Relaxed structures: Ta2NbMoCo12

One point defect at a time was put into Ta2NbMoCo12: Co vacancy (site 1 of 6); Co vacancy (site 3 of 6); Ta vacancy. The perfect cell has 32 atoms. Its lattice was held, and the atoms relaxed.

Ta2NbMoCo12 (C2), relaxed in PBEsol:
{"group": "C2", "cell": {"a": 9.615, "b": 8.808, "c": 5.085, "beta": 121.93}, "sites": [["Co", "2a", 0, 0.8413, 0], ["Co", "2b", 0, 0.3432, 0.5], ["Co", "4c", 0.0001, 0.5809, 0.2646], ["Co", "4c", 0.0001, 0.0769, 0.7624], ["Co", "4c", 0.2475, 0.92, 0.4875], ["Co", "4c", 0.2477, 0.92, 0.0077], ["Co", "4c", 0.2484, 0.66, 0.7485], ["Mo", "2b", 0, 0.8331, 0.5], ["Nb", "2a", 0, 0.3336, 0], ["Ta", "4c", 0.2492, 0.1666, 0.7492]]}

Ta2NbMoCo12 (started in C2), relaxed in r2SCAN:
{"group": "Imm2", "cell": {"a": 5.1, "b": 8.191, "c": 8.832}, "sites": [["Co", "2a", 0, 0, 0.8415], ["Co", "2b", 0, 0.5, 0.8436], ["Co", "4c", 0.235, 0.5, 0.0809], ["Co", "4c", 0.2375, 0, 0.0767], ["Co", "4d", 0, 0.2516, 0.1598], ["Co", "8e", 0.2398, 0.2475, 0.92], ["Mo", "2b", 0, 0.5, 0.3331], ["Nb", "2a", 0, 0, 0.3336], ["Ta", "4d", 0, 0.2509, 0.6666]]}

A neutral Co vacancy (site 1 of 6) in Ta2NbMoCo12 (C2), 32-atom cell, relaxed in PBEsol:
{"group": "C2", "cell": {"a": 9.615, "b": 8.808, "c": 9.615, "beta": 116.15}, "sites": [["Co", "2a", 0, 0.9075, 0], ["Co", "4c", 0.0039, 0.8306, 0.7538], ["Co", "4c", 0.008, 0.3292, 0.2542], ["Co", "4c", 0.118, 0.6693, 0.1199], ["Co", "4c", 0.1183, 0.17, 0.6163], ["Co", "4c", 0.1231, 0.5899, 0.8748], ["Co", "4c", 0.1251, 0.0898, 0.3772], ["Co", "4c", 0.1327, 0.6775, 0.6352], ["Co", "4c", 0.1329, 0.1713, 0.13], ["Co", "4c", 0.2453, 0.8308, 0.9951], ["Co", "4c", 0.2468, 0.3285, 0.4926], ["Co", "4c", 0.2491, 0.4117, 0.2489], ["Mo", "2a", 0, 0.4159, 0], ["Mo", "2b", 0, 0.9158, 0.5], ["Nb", "4c", 0.2407, 0.4147, 0.7413], ["Ta", "4c", 0.121, 0.5796, 0.3795], ["Ta", "4c", 0.1242, 0.0842, 0.8746]]}

A neutral Co vacancy (site 1 of 6) in Ta2NbMoCo12 (C2), 32-atom cell, relaxed in r2SCAN:
{"group": "C2", "cell": {"a": 9.649, "b": 8.832, "c": 9.649, "beta": 116.19}, "sites": [["Co", "2a", 0, 0.9072, 0], ["Co", "4c", 0.0041, 0.8306, 0.754], ["Co", "4c", 0.0081, 0.3295, 0.2539], ["Co", "4c", 0.1177, 0.6693, 0.1194], ["Co", "4c", 0.118, 0.1699, 0.6161], ["Co", "4c", 0.123, 0.5899, 0.8746], ["Co", "4c", 0.1253, 0.0899, 0.3774], ["Co", "4c", 0.1329, 0.6776, 0.6356], ["Co", "4c", 0.1332, 0.1714, 0.1301], ["Co", "4c", 0.2453, 0.8308, 0.9949], ["Co", "4c", 0.2468, 0.3288, 0.4923], ["Co", "4c", 0.249, 0.4116, 0.2487], ["Mo", "2a", 0, 0.4155, 0], ["Mo", "2b", 0, 0.9151, 0.5], ["Nb", "4c", 0.2403, 0.4141, 0.7408], ["Ta", "4c", 0.121, 0.5801, 0.3795], ["Ta", "4c", 0.124, 0.0844, 0.8746]]}

A neutral Co vacancy (site 3 of 6) in Ta2NbMoCo12 (C2), 32-atom cell, relaxed in PBEsol:
31
Lattice="-2.5424 4.0802 4.4038 2.5424 -4.0802 4.4038 5.0848 8.1603 0" pbc="T T T"
Ta 2.484 2.032 1.394
Co -0.005 2.075 1.409
Co 5.093 6.09 1.411
Ta 2.543 6.129 1.458
Nb 0.004 0.008 2.935
Mo -0.033 4.136 2.949
Mo 5.097 4.076 2.937
Co 2.53 0.031 3.019
Co 2.546 4.08 2.988
Co 2.542 8.152 3.024
Co 1.34 -2.049 3.715
Co 1.298 2.103 3.686
Co 3.764 2.061 3.652
Co 1.38 6.091 3.704
Co 3.784 6.096 3.701
Co 3.782 10.221 3.723
Co 1.349 0.007 5.126
Co 3.728 0.024 5.112
Co -1.329 4.075 5.078
Co 1.32 4.081 5.086
Co 3.749 4.079 5.083
Co 6.434 4.095 5.076
Co 1.338 8.14 5.11
Co 3.749 8.155 5.121
Co 2.556 2.044 5.753
Co 2.532 6.111 5.833
Ta 5.082 6.113 5.888
Ta 0.031 2.045 5.957
Co 0.011 -0.015 7.424
Nb 2.501 3.995 7.365
Co 3.851 6.101 8.104

A neutral Co vacancy (site 3 of 6) in Ta2NbMoCo12 (C2), 32-atom cell, relaxed in r2SCAN:
31
Lattice="-2.55 4.0957 4.4161 2.55 -4.0957 4.4161 5.0999 8.1914 0" pbc="T T T"
Ta 2.488 2.038 1.4
Co -0.005 2.084 1.411
Co 5.106 6.111 1.413
Ta 2.55 6.153 1.462
Nb 0.006 0.01 2.943
Mo 5.112 4.091 2.945
Co 2.539 0.031 3.028
Co 2.554 4.097 2.998
Mo -0.033 4.156 2.958
Co 2.551 8.182 3.035
Co 1.343 -2.056 3.723
Co 1.303 2.115 3.698
Co 3.774 2.071 3.663
Co 1.388 6.113 3.717
Co 3.796 6.119 3.712
Co 3.791 10.258 3.734
Co 1.356 0.007 5.141
Co 3.739 0.025 5.127
Co -1.332 4.089 5.091
Co 1.323 4.097 5.101
Co 3.761 4.095 5.095
Co 6.456 4.112 5.087
Co 1.342 8.169 5.123
Co 3.756 8.184 5.134
Co 2.562 2.053 5.764
Co 2.54 6.134 5.848
Ta 5.096 6.137 5.906
Ta 0.029 2.052 5.975
Co 0.013 -0.017 7.443
Nb 2.509 4.008 7.385
Co 3.862 6.125 8.128

A neutral Ta vacancy in Ta2NbMoCo12 (C2), 32-atom cell, spin-polarized, relaxed in PBEsol:
31
Lattice="-2.5424 4.0802 4.4038 2.5424 -4.0802 4.4038 5.0848 8.1603 0" pbc="T T T"
Co -0.003 2.06 1.376
Co 5.144 6.106 1.417
Ta 2.513 2.102 1.472
Ta 2.541 6.126 1.478
Co 2.541 -0.083 2.918
Mo 0.022 4.076 2.915
Mo 5.066 4.085 2.948
Nb 5.064 8.165 2.918
Co 2.537 4.079 3.02
Co 2.549 8.162 3.039
Co 1.34 -2.048 3.644
Co 1.294 2.036 3.737
Co 3.751 2.039 3.696
Co -1.292 2.089 3.733
Co 1.321 6.079 3.727
Co 3.762 6.117 3.721
Co 3.723 0.01 5.095
Co 1.263 0.067 5.147
Co -1.251 4.019 5.111
Co 1.234 4.012 5.139
Co 3.742 4.069 5.092
Co 6.437 4.077 5.065
Co 1.353 8.173 5.128
Co 3.836 8.229 5.178
Co 2.481 2.024 5.825
Co 2.545 6.142 5.828
Ta 5.113 6.044 5.871
Co 0.005 0.066 7.306
Nb 2.563 4.083 7.356
Co 1.205 1.991 8.056
Co 3.874 6.163 8.096

A neutral Ta vacancy in Ta2NbMoCo12 (C2), 32-atom cell, spin-polarized, relaxed in r2SCAN:
31
Lattice="-2.55 4.0957 4.4161 2.55 -4.0957 4.4161 5.0999 8.1914 0" pbc="T T T"
Co -0.003 2.068 1.367
Co 5.144 6.113 1.417
Ta 2.524 2.114 1.479
Ta 2.547 6.149 1.486
Co 2.546 -0.118 2.93
Mo 0.03 4.096 2.917
Nb 5.078 8.191 2.925
Co 2.544 4.103 3.025
Mo 5.076 4.1 2.959
Co 2.556 8.19 3.049
Co 1.328 -2.054 3.671
Co -1.297 2.094 3.722
Co 1.302 2.05 3.73
Co 3.757 2.052 3.711
Co 1.33 6.099 3.741
Co 3.766 6.143 3.735
Co 3.735 0.013 5.107
Co -1.249 3.998 5.118
Co 3.754 4.087 5.111
Co 6.459 4.088 5.079
Co 1.352 8.201 5.147
Co 1.26 0.099 5.158
Co 1.233 4.004 5.155
Co 3.854 8.281 5.195
Co 2.504 2.042 5.844
Co 2.552 6.169 5.85
Ta 5.123 6.065 5.887
Co 0.012 0.099 7.325
Nb 2.575 4.103 7.378
Co 1.22 1.992 8.088
Co 3.888 6.186 8.122
